Crystal record: CoCuAl5 (R3m)

The starting structure is that of Al (Fm-3m), with 1/7 of the Al replaced by Co and 1/7 of the Al replaced by Cu in one ordered arrangement.

VASP relaxed the cell in r2SCAN, with PBE PAW potentials (Al, Co, Cu), a 500 eV cutoff, Gaussian smearing of 0.1 eV. A copy was also relaxed with PBEsol (VASP) and the machine-learned potential PET-OMat-S.

Computing times, on virtual CPUs of a shared Intel Xeon server
Method | k-points | One run
r2SCAN (VASP) | 15×15×15 | not given
PBEsol (VASP) | 15×15×15 | not given
MVS (VASP) | 15×15×15 | not given
RPA@PBEsol (VASP) | n/a | not given
PET-OMat-S | n/a | under 1 s on 1 CPU
PBEsol+DMFT (w2dynamics) | 14×14×14 | 8.9 min on 8 CPUs
One run is the wall time to compute the 7-atom cell from scratch, at fixed geometry with those k-points, plus any analysis of its bands, orbitals and charges, which differs between methods. The RPA's time for a cell covers about twenty starts of its program, on the primitive cell and several k-meshes, which count as one run. DMFT's k-points and times are for primitive cells, which can have fewer atoms, and one run covers its bands and all the iterations of its loop.

r2SCAN tends to overstate a metal's moments. The density of states is a broadened average over interpolated bands, and can be 20% or more from the value at the Fermi level itself. The spins were started parallel, and another order may lie lower.

Property | r2SCAN | PBEsol | PET-OMat-S
Formation energy (eV/atom) | −0.116 | −0.133 | −0.138
Spin moment per atom (μB) | 0.13 | 0.07 | n/a
Volume per atom (Å³) | 14.10 | 14.16 | 14.45
Bulk modulus (GPa) | n/a | n/a | 104
Density of states at E_F (states/eV per atom) | 0.35 | 0.43 | n/a

It has no band gap in r2SCAN. OFR2 in the program VASP has no result, as it failed a test of convergence. Dynamical mean-field theory (PBEsol+DMFT in w2dynamics; U = 7.3 eV and J = 0.88 eV on Co d) describes the paramagnet at 600 K. Such results depend on U and J. The paramagnet is a Fermi liquid. It has a mass enhancement of 1.4 and no large unscreened d moment.

At 0 K, PET-OMat-S finds no imaginary vibration in a supercell of 28 atoms. The RPA's numerical error is about 5 meV per atom in a crystal with a clear gap and 15 in one without (40 in a magnetic metal), or at times three times that, so it doesn't resolve smaller differences. Its formation energies count from magnetic elements whose own energies can be 0.1 to 0.2 eV per atom off. In RPA@PBEsol (VASP), at the r2SCAN geometry and so with some strain energy, this crystal's formation energy from the elements is −0.107 eV/atom.

Trigonal, R3m (No. 160, hexagonal axes), with a = 2.796 Å, c = 43.739 Å
Al 3a (0, 0, 0.2905), 3a (0, 0, 0.5708), 3a (0, 0, 0.1462), 3a (0, 0, 0.4273), 3a (0, 0, 0.7077)
Co 3a (0, 0, 0.9992)
Cu 3a (0, 0, 0.8584)